Relaxed structures: NaCl

Films of NaCl with (110) faces were cut to different thicknesses. Each has the bulk's composition, and bare surfaces. The in-plane lattice was held at the bulk's, and all atoms relaxed.

The (110) surface of NaCl (Fm-3m), 10.1 Å film, relaxed in PBE (GPAW):
10
Lattice="4.0156 0 0 0 5.6789 0 0 0 21.0499" pbc="T T F"
Cl 2.008 0 6.494
Na 2.008 2.839 6.68
Na 0 0 8.419
Cl 0 2.839 8.506
Cl 2.008 0 10.525
Na 2.008 2.839 10.525
Cl 0 2.839 12.544
Na 0 0 12.631
Na 2.008 2.839 14.37
Cl 2.008 0 14.556

The (110) surface of NaCl (Fm-3m), 14.1 Å film, relaxed in PBE (GPAW):
14
Lattice="4.0156 0 0 0 5.6789 0 0 0 25.0749" pbc="T T F"
Cl 2.008 0 6.483
Na 2.008 2.839 6.683
Na 0 0 8.397
Cl 0 2.839 8.506
Cl 2.008 0 10.512
Na 2.008 2.839 10.553
Na 0 0 12.537
Cl 0 2.839 12.537
Na 2.008 2.839 14.522
Cl 2.008 0 14.563
Cl 0 2.839 16.569
Na 0 0 16.678
Na 2.008 2.839 18.392
Cl 2.008 0 18.592

The (110) surface of NaCl (Fm-3m), 18.1 Å film, relaxed in PBE (GPAW):
18
Lattice="4.0156 0 0 0 5.6789 0 0 0 29.0999" pbc="T T F"
Cl 2.008 0 6.478
Na 2.008 2.839 6.682
Na 0 0 8.389
Cl 0 2.839 8.505
Cl 2.008 0 10.505
Na 2.008 2.839 10.557
Na 0 0 12.516
Cl 0 2.839 12.539
Cl 2.008 0 14.55
Na 2.008 2.839 14.55
Na 0 0 16.584
Cl 0 2.839 16.561
Na 2.008 2.839 18.543
Cl 2.008 0 18.595
Cl 0 2.839 20.595
Na 0 0 20.711
Na 2.008 2.839 22.417
Cl 2.008 0 22.622
